Computed properties of Ba2TaO4 (I4/mmm)

The starting structure is a calculated one from the Alexandria database (agm001074213).

Method
r2SCAN: meta-GGA DFT (our DFT code), gave the structure
PBEsol: plane-wave DFT (our DFT code), relaxed for itself
SevenNet-0: machine-learned potential, relaxed for itself

Computing times, on virtual CPUs of a shared AMD EPYC server
Method | k-points | One run
r2SCAN (our DFT code) | 10×10×10 | 73 s on 1 CPU
r2SCAN (VASP) | 10×10×10 | not given
PBEsol (our DFT code) | 10×10×10 | 41 s on 1 CPU
MGGAC (VASP) | 10×10×10 | not given
r2SCAN (our DFT code, second run) | 10×10×10 | 33 s on 1 CPU
HSE06 (our DFT code) | 10×10×10 | 2 min on 12 CPUs
HISS (our DFT code) | 10×10×10 | 88 s on 12 CPUs
SevenNet-0 | n/a | under 1 s on 1 CPU
One run is the wall time to compute the 7-atom cell from scratch, at fixed geometry with those k-points, plus any analysis of its bands, orbitals and charges, which differs between methods.

The density of states is a broadened average over interpolated bands, and can be 20% or more from the value at the Fermi level itself.

Structure
The crystal is tetragonal (I4/mmm). Its primitive cell in extended XYZ format, in Å:
7
Lattice="0 -4.0862 0 -4.0862 0 0 2.0431 -2.0431 -6.7123" pbc="T T T"
O 0 -2.043 0
O -2.043 0 0
O -2.043 -2.043 -4.687
O 0 -4.086 -2.026
Ba -2.043 -2.043 -2.002
Ba 0 -4.086 -4.711
Ta 0 0 0

Properties
Property | r2SCAN | PBEsol | SevenNet-0
Formation energy (eV/atom) | −3.050 | −2.895 | −2.834
Volume per atom (Å³) | 16.01 | 15.66 | 16.73
Bulk modulus (GPa) | n/a | 129 | 80
Density of states at E_F (states/eV per atom) | 0.30 | 0.30 | n/a
Shear modulus (GPa) | n/a | 58 | 38
Debye temperature from elasticity (K) | n/a | 362 | 296
Highest phonon at Γ (cm⁻¹) | n/a | 558 | 452

It has no band gap in r2SCAN. It has none in HSE06 or HISS either.

Stability
At 0 K, PBEsol finds no imaginary vibration at the zone centre.